Crystal record: CdGa2SnO6 (P-6m2)

This crystal was derived from CdIn2SnO6 (P-6m2; itself made from InGaO3 by substitution) by replacing In by Ga.

VASP relaxed the cell in r2SCAN, with PBE PAW potentials (O, Ga_d, Cd, Sn_d), a 520 eV cutoff, Gaussian smearing of 0.1 eV. A copy was also relaxed with LDA (VASP) and the machine-learned potential MACE-MPA-0.

Computing times, on virtual CPUs of a shared server
Method | k-points | Work | Runs | Total CPU time
r2SCAN (VASP) | 11×11×3 | 5 cells of 10 atoms, relaxed | 35 | 89 min
LDA (VASP) | 11×11×3 | 5 cells of 10 atoms, relaxed | 38 | 33 min
r2SCAN+rVV10 (VASP) | 11×11×3 | 5 cells of 10 atoms, fixed geometry | 5 | 48 min
MACE-MPA-0 | n/a | 5 cells of 10 atoms, relaxed, some with phonons and elastic constants | 119 | 0.8 min
This crystal was computed as one of a series. A total includes any relaxation, mostly from another method's geometry, and further runs for band edges, spin states, other properties or references, whose cells and meshes can differ.

A machine-learned potential finds that this structure, once disturbed, distorts and gains at least 273 meV per atom. The density of states is a broadened average over interpolated bands, and can be 20% or more from the value at the Fermi level itself.

The crystal is hexagonal (P-6m2). Its primitive cell in POSCAR format:
CdGa2SnO6
1.0
3.4211 0 0
-1.7105 2.9628 0
0 0 12.5732
O Cd Ga Sn
6 1 2 1
Direct
0.3333 0.6667 0.1592
0.6667 0.3333 0.7007
0.6667 0.3333 0.2993
0.3333 0.6667 0.8408
0 0 0
0 0 0.5
0.6667 0.3333 0.5
0 0 0.252
0 0 0.748
0.3333 0.6667 0

Method | Formation energy (eV/atom) | Volume per atom (Å³) | Density of states at E_F (states/eV per atom)
r2SCAN | −1.355 | 12.74 | 0.09
LDA | −1.511 | 12.30 | 0.10
MACE-MPA-0 | −1.358 | 13.31 | n/a

It has no band gap in r2SCAN, and the states at the Fermi level are mainly O p and Cd d.

At 0 K, MACE-MPA-0 finds it unstable, with imaginary vibration at the zone centre (down to 204i cm⁻¹).